Relaxed structures: Fe

One point defect at a time was put into pure Fe: Fe vacancy; O interstitial; H interstitial. The perfect cell has 32 atoms. Its lattice was held, and the atoms relaxed.

A neutral H interstitial in Fe (I4/mmm), 32-atom cell, spin-polarized, relaxed in PBE (VASP):
{"group": "I4/mmm", "cell": {"a": 9.678, "c": 7.365}, "sites": [["Fe", "4d", 0, 0.5, 0.25], ["Fe", "4e", 0, 0, 0.2535], ["Fe", "8f", 0.25, 0.25, 0.25], ["Fe", "8h", 0.125, 0.125, 0.5], ["Fe", "8h", 0.1291, 0.1291, 0], ["Fe", "16l", 0.1249, 0.375, 0], ["Fe", "16n", 0, 0.2507, 0.2503], ["H", "2a", 0, 0, 0]]}
